Relaxed structures: Ti2V2CN3

In Ti2V2CN3, every Ti atom was replaced by Ru, Hf or W. Each began in the structure of Ti2V2CN3, and the atoms and the lattice relaxed within its symmetry.

Ru2V2CN3 (Cmmm), unstable to distortion according to a learned potential, relaxed in PBEsol (Quantum ESPRESSO):
{"group": "Cmmm", "cell": {"a": 5.942, "b": 8.287, "c": 2.968}, "sites": [["C", "2d", 0, 0, 0.5], ["N", "2c", 0, 0.5, 0.5], ["N", "4e", 0.25, 0.25, 0], ["Ru", "4j", 0, 0.2431, 0.5], ["V", "4g", 0.249, 0.5, 0]]}

Hf2V2CN3 (Cmmm), relaxed in PBEsol (Quantum ESPRESSO):
{"group": "Cmmm", "cell": {"a": 6.159, "b": 8.695, "c": 3.078}, "sites": [["C", "2d", 0, 0, 0.5], ["Hf", "4j", 0, 0.2569, 0.5], ["N", "2c", 0, 0.5, 0.5], ["N", "4e", 0.25, 0.25, 0], ["V", "4g", 0.2187, 0, 0]]}

W2V2CN3 (Cmmm), unstable to distortion according to a learned potential, relaxed in PBEsol (Quantum ESPRESSO):
{"group": "Cmmm", "cell": {"a": 6.001, "b": 8.398, "c": 2.987}, "sites": [["C", "2d", 0, 0, 0.5], ["N", "2c", 0, 0.5, 0.5], ["N", "4e", 0.25, 0.25, 0], ["V", "4g", 0.235, 0, 0], ["W", "4j", 0, 0.2457, 0.5]]}

Ru2V2CN3 (Cmmm), held on the lattice of Ti2V2CN3, relaxed in r2SCAN (VASP):
{"group": "Cmmm", "cell": {"a": 5.928, "b": 8.385, "c": 2.965}, "sites": [["C", "2d", 0, 0, 0.5], ["N", "2c", 0, 0.5, 0.5], ["N", "4e", 0.25, 0.25, 0], ["Ru", "4j", 0, 0.2434, 0.5], ["V", "4g", 0.247, 0, 0]]}

Ru2V2CN3 (Cmmm), held on the lattice of Ti2V2CN3, relaxed in PBEsol (Quantum ESPRESSO):
{"group": "Cmmm", "cell": {"a": 5.879, "b": 8.315, "c": 2.939}, "sites": [["C", "2d", 0, 0, 0.5], ["N", "2c", 0, 0.5, 0.5], ["N", "4e", 0.25, 0.25, 0], ["Ru", "4j", 0, 0.2431, 0.5], ["V", "4g", 0.2496, 0.5, 0]]}
